Relaxed structures: NbVMoO8

A uniaxial stress strained NbVMoO8 along [001]. Positive strain is tensile. Indices refer to the conventional cell of the ordered crystal (Cm). The atoms and the rest of the lattice relaxed, so that the only stress is the imposed one.

NbVMoO8 (Cm), relaxed in PBEsol (Quantum ESPRESSO):
{"group": "Cm", "cell": {"a": 19.976, "b": 3.726, "c": 3.929, "beta": 90.57}, "sites": [["Mo", "2a", 0.4998, 0, 0.9816], ["Nb", "2a", 0.1894, 0.5, 0.0113], ["O", "2a", 0.091, 0.5, 0.0494], ["O", "2a", 0.1829, 0.5, 0.5513], ["O", "2a", 0.2154, 0, 0.0571], ["O", "2a", 0.2948, 0.5, 0.0393], ["O", "2a", 0.3143, 0, 0.5579], ["O", "2a", 0.4023, 0, 0.0477], ["O", "2a", 0.495, 0.5, 0.048], ["O", "2a", 0.4973, 0, 0.5434], ["V", "2a", 0.3178, 0, 0.966]]}

NbVMoO8 (Cm), -1% uniaxial strain along [001], relaxed in r2SCAN (VASP):
{"group": "Cm", "cell": {"a": 20.061, "b": 3.733, "c": 3.923, "beta": 90.63}, "sites": [["Mo", "2a", 0.0003, 0.5, 0.9807], ["Nb", "2a", 0.1896, 0.5, 0.0112], ["O", "2a", 0.0908, 0.5, 0.0491], ["O", "2a", 0.1825, 0.5, 0.5517], ["O", "2a", 0.215, 0, 0.0559], ["O", "2a", 0.2947, 0.5, 0.0396], ["O", "2a", 0.314, 0, 0.557], ["O", "2a", 0.4023, 0, 0.0481], ["O", "2a", 0.495, 0.5, 0.0486], ["O", "2a", 0.4973, 0, 0.5436], ["V", "2a", 0.3183, 0, 0.9675]]}

NbVMoO8 (Cm), -1% uniaxial strain along [001], relaxed in PBEsol (Quantum ESPRESSO):
{"group": "Cm", "cell": {"a": 20.031, "b": 3.731, "c": 3.89, "beta": 90.6}, "sites": [["Mo", "2a", 0.0004, 0.5, 0.984], ["Nb", "2a", 0.1901, 0.5, 0.0197], ["O", "2a", 0.0909, 0.5, 0.0476], ["O", "2a", 0.1818, 0.5, 0.5514], ["O", "2a", 0.2154, 0, 0.0571], ["O", "2a", 0.2947, 0.5, 0.0393], ["O", "2a", 0.3139, 0, 0.5542], ["O", "2a", 0.4022, 0, 0.0455], ["O", "2a", 0.495, 0.5, 0.0469], ["O", "2a", 0.4972, 0, 0.5403], ["V", "2a", 0.3183, 0, 0.9671]]}

NbVMoO8 (Cm), +1% uniaxial strain along [001], relaxed in r2SCAN (VASP):
{"group": "Cm", "cell": {"a": 19.968, "b": 3.725, "c": 4.002, "beta": 90.56}, "sites": [["Mo", "2a", 0.4994, 0, 0.9757], ["Nb", "2a", 0.1886, 0.5, 0.9994], ["O", "2a", 0.0909, 0.5, 0.0513], ["O", "2a", 0.1838, 0.5, 0.5533], ["O", "2a", 0.215, 0, 0.0554], ["O", "2a", 0.295, 0.5, 0.0393], ["O", "2a", 0.3146, 0, 0.5642], ["O", "2a", 0.4025, 0, 0.0513], ["O", "2a", 0.4952, 0.5, 0.049], ["O", "2a", 0.4974, 0, 0.5487], ["V", "2a", 0.3176, 0, 0.9654]]}

NbVMoO8 (Cm), +1% uniaxial strain along [001], relaxed in PBEsol (Quantum ESPRESSO):
{"group": "Cm", "cell": {"a": 19.934, "b": 3.722, "c": 3.969, "beta": 90.54}, "sites": [["Mo", "2a", 0.4994, 0, 0.9792], ["Nb", "2a", 0.189, 0.5, 0.0046], ["O", "2a", 0.091, 0.5, 0.0507], ["O", "2a", 0.1836, 0.5, 0.5519], ["O", "2a", 0.2153, 0, 0.0569], ["O", "2a", 0.2949, 0.5, 0.0389], ["O", "2a", 0.3145, 0, 0.5615], ["O", "2a", 0.4024, 0, 0.0493], ["O", "2a", 0.4951, 0.5, 0.0488], ["O", "2a", 0.4973, 0, 0.5464], ["V", "2a", 0.3175, 0, 0.9648]]}

NbVMoO8 (Cm), +2% uniaxial strain along [001], relaxed in r2SCAN (VASP):
{"group": "Cm", "cell": {"a": 19.932, "b": 3.721, "c": 4.041, "beta": 90.54}, "sites": [["Mo", "2a", 0.499, 0, 0.9736], ["Nb", "2a", 0.1883, 0.5, 0.9949], ["O", "2a", 0.0909, 0.5, 0.0521], ["O", "2a", 0.1842, 0.5, 0.5547], ["O", "2a", 0.215, 0, 0.0551], ["O", "2a", 0.2951, 0.5, 0.0386], ["O", "2a", 0.3149, 0, 0.5671], ["O", "2a", 0.4025, 0, 0.0524], ["O", "2a", 0.4953, 0.5, 0.0492], ["O", "2a", 0.4974, 0, 0.5515], ["V", "2a", 0.3174, 0, 0.9638]]}

NbVMoO8 (Cm), +2% uniaxial strain along [001], relaxed in PBEsol (Quantum ESPRESSO):
{"group": "Cm", "cell": {"a": 19.894, "b": 3.717, "c": 4.008, "beta": 90.51}, "sites": [["Mo", "2a", 0.499, 0, 0.977], ["Nb", "2a", 0.1886, 0.5, 0.9993], ["O", "2a", 0.091, 0.5, 0.0517], ["O", "2a", 0.1841, 0.5, 0.5529], ["O", "2a", 0.2153, 0, 0.0566], ["O", "2a", 0.295, 0.5, 0.0383], ["O", "2a", 0.3148, 0, 0.5646], ["O", "2a", 0.4024, 0, 0.0506], ["O", "2a", 0.4952, 0.5, 0.0492], ["O", "2a", 0.4973, 0, 0.5493], ["V", "2a", 0.3172, 0, 0.9633]]}

NbVMoO8 (Cm), +2% uniaxial strain along [001], other dimensions held, relaxed in r2SCAN (VASP):
{"group": "Cm", "cell": {"a": 20.008, "b": 3.729, "c": 4.041, "beta": 90.6}, "sites": [["Mo", "2a", 0.4993, 0, 0.9744], ["Nb", "2a", 0.1885, 0.5, 0.9953], ["O", "2a", 0.0908, 0.5, 0.0508], ["O", "2a", 0.1841, 0.5, 0.5551], ["O", "2a", 0.2149, 0, 0.0545], ["O", "2a", 0.2948, 0.5, 0.0386], ["O", "2a", 0.3148, 0, 0.5677], ["O", "2a", 0.4025, 0, 0.0511], ["O", "2a", 0.4952, 0.5, 0.0488], ["O", "2a", 0.4974, 0, 0.5521], ["V", "2a", 0.3177, 0, 0.9645]]}

NbVMoO8 (Cm), +2% uniaxial strain along [001], other dimensions held, relaxed in PBEsol (Quantum ESPRESSO):
{"group": "Cm", "cell": {"a": 19.976, "b": 3.726, "c": 4.008, "beta": 90.58}, "sites": [["Mo", "2a", 0.4993, 0, 0.9779], ["Nb", "2a", 0.1888, 0.5, 0.9998], ["O", "2a", 0.0909, 0.5, 0.0504], ["O", "2a", 0.1839, 0.5, 0.5534], ["O", "2a", 0.2152, 0, 0.0559], ["O", "2a", 0.2947, 0.5, 0.0383], ["O", "2a", 0.3147, 0, 0.5652], ["O", "2a", 0.4024, 0, 0.0492], ["O", "2a", 0.4952, 0.5, 0.0487], ["O", "2a", 0.4973, 0, 0.55], ["V", "2a", 0.3175, 0, 0.9641]]}
